Relaxed structures: LaPtPdGa2

In LaPtPdGa2, one Pt atom in 6 was replaced by Fe, Ag or Au. All runs used one cell of 30 atoms, in which the atoms and the lattice relaxed.

LaPtPdGa2 (Cmme), relaxed in r2SCAN:
{"group": "Cmme", "cell": {"a": 6.018, "b": 6.546, "c": 9.938}, "sites": [["Ga", "4b", 0.25, 0, 0.5], ["Ga", "4g", 0, 0.25, 0.1211], ["La", "4g", 0, 0.25, 0.7473], ["Pd", "4a", 0.25, 0, 0], ["Pt", "4g", 0, 0.25, 0.372]]}

LaPtPdGa2 (Cmme), relaxed in PBEsol:
{"group": "Cmme", "cell": {"a": 5.932, "b": 6.527, "c": 9.885}, "sites": [["Ga", "4b", 0.25, 0, 0.5], ["Ga", "4g", 0, 0.25, 0.1217], ["La", "4g", 0, 0.25, 0.7479], ["Pd", "4a", 0.25, 0, 0], ["Pt", "4g", 0, 0.25, 0.3721]]}

Fe substituting for Pt in LaPtPdGa2 (Cmme), 1 in 6, spin-polarized, relaxed in r2SCAN:
{"group": "Cmm2", "cell": {"a": 6.066, "b": 19.475, "c": 9.905}, "sites": [["Fe", "2b", 0, 0.5, 0.6085], ["Ga", "2a", 0, 0, 0.1338], ["Ga", "2b", 0, 0.5, 0.8556], ["Ga", "4c", 0.25, 0.25, 0.4996], ["Ga", "4e", 0, 0.1632, 0.8857], ["Ga", "4e", 0, 0.337, 0.1157], ["Ga", "8f", 0.2491, 0.4126, 0.5033], ["La", "2a", 0, 0, 0.7438], ["La", "2b", 0, 0.5, 0.2609], ["La", "4e", 0, 0.1675, 0.2479], ["La", "4e", 0, 0.3314, 0.7513], ["Pd", "4c", 0.25, 0.25, 0.0011], ["Pd", "8f", 0.2474, 0.4229, 0.9989], ["Pt", "2a", 0, 0, 0.3843], ["Pt", "4e", 0, 0.169, 0.6342], ["Pt", "4e", 0, 0.3315, 0.3666]]}

Fe substituting for Pt in LaPtPdGa2 (Cmme), 1 in 6, spin-polarized, relaxed in PBEsol (doubtful: this method may have relaxed the cell to another structure than the given one):
{"group": "Cmm2", "cell": {"a": 5.845, "b": 19.277, "c": 10.06}, "sites": [["Fe", "2b", 0, 0.5, 0.3433], ["Ga", "2a", 0, 0, 0.9022], ["Ga", "2b", 0, 0.5, 0.104], ["Ga", "4c", 0.25, 0.25, 0.5014], ["Ga", "4e", 0, 0.1736, 0.1396], ["Ga", "4e", 0, 0.3263, 0.8631], ["Ga", "8f", 0.2373, 0.4286, 0.4927], ["La", "2a", 0, 0, 0.2436], ["La", "2b", 0, 0.5, 0.7626], ["La", "4e", 0, 0.1602, 0.739], ["La", "4e", 0, 0.3368, 0.2612], ["Pd", "4c", 0.25, 0.25, 0.0014], ["Pd", "8f", 0.25, 0.4049, 0.0011], ["Pt", "2a", 0, 0, 0.6493], ["Pt", "4e", 0, 0.161, 0.3856], ["Pt", "4e", 0, 0.3383, 0.6186]]}

Ag substituting for Pt in LaPtPdGa2 (Cmme), 1 in 6, relaxed in r2SCAN:
{"group": "Cmm2", "cell": {"a": 6.149, "b": 19.148, "c": 10.05}, "sites": [["Ag", "2b", 0, 0.5, 0.6249], ["Ga", "2a", 0, 0, 0.1277], ["Ga", "2b", 0, 0.5, 0.883], ["Ga", "4c", 0.25, 0.25, 0.4992], ["Ga", "4e", 0, 0.1655, 0.8798], ["Ga", "4e", 0, 0.3346, 0.1198], ["Ga", "8f", 0.2422, 0.0881, 0.4964], ["La", "2a", 0, 0, 0.7466], ["La", "2b", 0, 0.5, 0.2593], ["La", "4e", 0, 0.1692, 0.2492], ["La", "4e", 0, 0.331, 0.7479], ["Pd", "4c", 0.25, 0.25, 0.9997], ["Pd", "8f", 0.248, 0.0822, 0.0013], ["Pt", "2a", 0, 0, 0.3752], ["Pt", "4e", 0, 0.1682, 0.6331], ["Pt", "4e", 0, 0.3323, 0.3674]]}

Ag substituting for Pt in LaPtPdGa2 (Cmme), 1 in 6, relaxed in PBEsol:
{"group": "Cmm2", "cell": {"a": 6.045, "b": 19.077, "c": 10.013}, "sites": [["Ag", "2a", 0, 0, 0.6224], ["Ga", "2a", 0, 0, 0.8766], ["Ga", "2b", 0, 0.5, 0.1318], ["Ga", "4c", 0.25, 0.25, 0.4994], ["Ga", "4e", 0, 0.1647, 0.1189], ["Ga", "4e", 0, 0.3354, 0.8806], ["Ga", "8f", 0.2443, 0.4114, 0.4971], ["La", "2a", 0, 0, 0.2596], ["La", "2b", 0, 0.5, 0.7455], ["La", "4e", 0, 0.1693, 0.7495], ["La", "4e", 0, 0.331, 0.2482], ["Pd", "4c", 0.25, 0.25, 0.9996], ["Pd", "8f", 0.2485, 0.4195, 0.0012], ["Pt", "2b", 0, 0.5, 0.3783], ["Pt", "4e", 0, 0.1683, 0.3657], ["Pt", "4e", 0, 0.3315, 0.6343]]}

Au substituting for Pt in LaPtPdGa2 (Cmme), 1 in 6, relaxed in r2SCAN:
{"group": "Cmm2", "cell": {"a": 6.098, "b": 19.318, "c": 10.027}, "sites": [["Au", "2b", 0, 0.5, 0.6334], ["Ga", "2a", 0, 0, 0.1184], ["Ga", "2b", 0, 0.5, 0.89], ["Ga", "4c", 0.25, 0.25, 0.4994], ["Ga", "4e", 0, 0.1675, 0.8762], ["Ga", "4e", 0, 0.3323, 0.1235], ["Ga", "8f", 0.2436, 0.0841, 0.4973], ["La", "2a", 0, 0, 0.7503], ["La", "2b", 0, 0.5, 0.2537], ["La", "4e", 0, 0.1674, 0.2525], ["La", "4e", 0, 0.3326, 0.7453], ["Pd", "4c", 0.25, 0.25, 0.9997], ["Pd", "8f", 0.2489, 0.0858, 0.0008], ["Pt", "2a", 0, 0, 0.3672], ["Pt", "4e", 0, 0.1668, 0.6288], ["Pt", "4e", 0, 0.3339, 0.3719]]}

Au substituting for Pt in LaPtPdGa2 (Cmme), 1 in 6, relaxed in PBEsol:
{"group": "Cmm2", "cell": {"a": 6.034, "b": 19.116, "c": 10.004}, "sites": [["Au", "2b", 0, 0.5, 0.6317], ["Ga", "2a", 0, 0, 0.122], ["Ga", "2b", 0, 0.5, 0.8852], ["Ga", "4c", 0.25, 0.25, 0.4994], ["Ga", "4e", 0, 0.1669, 0.8764], ["Ga", "4e", 0, 0.333, 0.1234], ["Ga", "8f", 0.2446, 0.0847, 0.4976], ["La", "2a", 0, 0, 0.7496], ["La", "2b", 0, 0.5, 0.254], ["La", "4e", 0, 0.1676, 0.2517], ["La", "4e", 0, 0.3321, 0.7465], ["Pd", "4c", 0.25, 0.25, 0.9998], ["Pd", "8f", 0.2489, 0.0844, 0.0008], ["Pt", "2a", 0, 0, 0.369], ["Pt", "4e", 0, 0.1671, 0.6301], ["Pt", "4e", 0, 0.3335, 0.3703]]}
